Relaxed structures: Nb4WMo3

In Nb4WMo3, every W atom was replaced by Ti, Ru or Ta. Each began in the structure of Nb4WMo3, and the atoms and the lattice relaxed within its symmetry.

Nb4WMo3 (P4/mmm), relaxed in N12 (VASP):
{"group": "P4/mmm", "cell": {"a": 3.203, "c": 12.854}, "sites": [["Mo", "1d", 0.5, 0.5, 0.5], ["Mo", "2h", 0.5, 0.5, 0.2503], ["Nb", "2g", 0, 0, 0.1258], ["Nb", "2g", 0, 0, 0.3753], ["W", "1c", 0.5, 0.5, 0]]}

Nb4WMo3 (P4/mmm), relaxed in AM05 (VASP):
{"group": "P4/mmm", "cell": {"a": 3.189, "c": 12.802}, "sites": [["Mo", "1d", 0.5, 0.5, 0.5], ["Mo", "2h", 0.5, 0.5, 0.2503], ["Nb", "2g", 0, 0, 0.126], ["Nb", "2g", 0, 0, 0.3754], ["W", "1c", 0.5, 0.5, 0]]}

Nb4WMo3 (P4/mmm), relaxed in r2SCAN+SOC (our DFT code):
{"group": "P4/mmm", "cell": {"a": 3.219, "c": 12.916}, "sites": [["Mo", "1d", 0.5, 0.5, 0.5], ["Mo", "2h", 0.5, 0.5, 0.2502], ["Nb", "2g", 0, 0, 0.1259], ["Nb", "2g", 0, 0, 0.3753], ["W", "1c", 0.5, 0.5, 0]]}

Nb4TiMo3 (P4/mmm), relaxed in PBEsol (our DFT code):
{"group": "P4/mmm", "cell": {"a": 3.201, "c": 12.833}, "sites": [["Mo", "1d", 0.5, 0.5, 0.5], ["Mo", "2h", 0.5, 0.5, 0.2502], ["Nb", "2g", 0, 0, 0.1312], ["Nb", "2g", 0, 0, 0.3768], ["Ti", "1c", 0.5, 0.5, 0]]}

Nb4TiMo3 (P4/mmm), relaxed in N12 (VASP):
{"group": "P4/mmm", "cell": {"a": 3.212, "c": 12.862}, "sites": [["Mo", "1d", 0.5, 0.5, 0.5], ["Mo", "2h", 0.5, 0.5, 0.2498], ["Nb", "2g", 0, 0, 0.131], ["Nb", "2g", 0, 0, 0.3767], ["Ti", "1c", 0.5, 0.5, 0]]}

Nb4TiMo3 (P4/mmm), relaxed in AM05 (VASP):
{"group": "P4/mmm", "cell": {"a": 3.197, "c": 12.809}, "sites": [["Mo", "1d", 0.5, 0.5, 0.5], ["Mo", "2h", 0.5, 0.5, 0.2503], ["Nb", "2g", 0, 0, 0.1312], ["Nb", "2g", 0, 0, 0.3767], ["Ti", "1c", 0.5, 0.5, 0]]}

Nb4TiMo3 (P4/mmm), relaxed in r2SCAN+SOC (our DFT code):
{"group": "P4/mmm", "cell": {"a": 3.228, "c": 12.965}, "sites": [["Mo", "1d", 0.5, 0.5, 0.5], ["Mo", "2h", 0.5, 0.5, 0.2504], ["Nb", "2g", 0, 0, 0.1327], ["Nb", "2g", 0, 0, 0.3771], ["Ti", "1c", 0.5, 0.5, 0]]}

Nb4RuMo3 (P4/mmm), relaxed in PBEsol (our DFT code):
{"group": "P4/mmm", "cell": {"a": 3.183, "c": 12.729}, "sites": [["Mo", "1d", 0.5, 0.5, 0.5], ["Mo", "2h", 0.5, 0.5, 0.2479], ["Nb", "2g", 0, 0, 0.1247], ["Nb", "2g", 0, 0, 0.3736], ["Ru", "1c", 0.5, 0.5, 0]]}

Nb4RuMo3 (P4/mmm), relaxed in N12 (VASP):
{"group": "P4/mmm", "cell": {"a": 3.19, "c": 12.765}, "sites": [["Mo", "1d", 0.5, 0.5, 0.5], ["Mo", "2h", 0.5, 0.5, 0.248], ["Nb", "2g", 0, 0, 0.1245], ["Nb", "2g", 0, 0, 0.3735], ["Ru", "1c", 0.5, 0.5, 0]]}

Nb4RuMo3 (P4/mmm), relaxed in AM05 (VASP):
{"group": "P4/mmm", "cell": {"a": 3.177, "c": 12.707}, "sites": [["Mo", "1d", 0.5, 0.5, 0.5], ["Mo", "2h", 0.5, 0.5, 0.2479], ["Nb", "2g", 0, 0, 0.1246], ["Nb", "2g", 0, 0, 0.3736], ["Ru", "1c", 0.5, 0.5, 0]]}

Nb4RuMo3 (P4/mmm), relaxed in r2SCAN+SOC (our DFT code):
{"group": "P4/mmm", "cell": {"a": 3.205, "c": 12.838}, "sites": [["Mo", "1d", 0.5, 0.5, 0.5], ["Mo", "2h", 0.5, 0.5, 0.2477], ["Nb", "2g", 0, 0, 0.1248], ["Nb", "2g", 0, 0, 0.3736], ["Ru", "1c", 0.5, 0.5, 0]]}

Nb4TaMo3 (P4/mmm), relaxed in PBEsol (our DFT code):
{"group": "P4/mmm", "cell": {"a": 3.209, "c": 12.893}, "sites": [["Mo", "1d", 0.5, 0.5, 0.5], ["Mo", "2h", 0.5, 0.5, 0.2521], ["Nb", "2g", 0, 0, 0.1317], ["Nb", "2g", 0, 0, 0.3772], ["Ta", "1c", 0.5, 0.5, 0]]}

Nb4TaMo3 (P4/mmm), relaxed in N12 (VASP):
{"group": "P4/mmm", "cell": {"a": 3.217, "c": 12.936}, "sites": [["Mo", "1d", 0.5, 0.5, 0.5], ["Mo", "2h", 0.5, 0.5, 0.2516], ["Nb", "2g", 0, 0, 0.132], ["Nb", "2g", 0, 0, 0.3772], ["Ta", "1c", 0.5, 0.5, 0]]}

Nb4TaMo3 (P4/mmm), relaxed in AM05 (VASP):
{"group": "P4/mmm", "cell": {"a": 3.204, "c": 12.874}, "sites": [["Mo", "1d", 0.5, 0.5, 0.5], ["Mo", "2h", 0.5, 0.5, 0.2521], ["Nb", "2g", 0, 0, 0.1317], ["Nb", "2g", 0, 0, 0.3772], ["Ta", "1c", 0.5, 0.5, 0]]}

Nb4TaMo3 (P4/mmm), relaxed in r2SCAN+SOC (our DFT code):
{"group": "P4/mmm", "cell": {"a": 3.232, "c": 13.024}, "sites": [["Mo", "1d", 0.5, 0.5, 0.5], ["Mo", "2h", 0.5, 0.5, 0.252], ["Nb", "2g", 0, 0, 0.1325], ["Nb", "2g", 0, 0, 0.3774], ["Ta", "1c", 0.5, 0.5, 0]]}
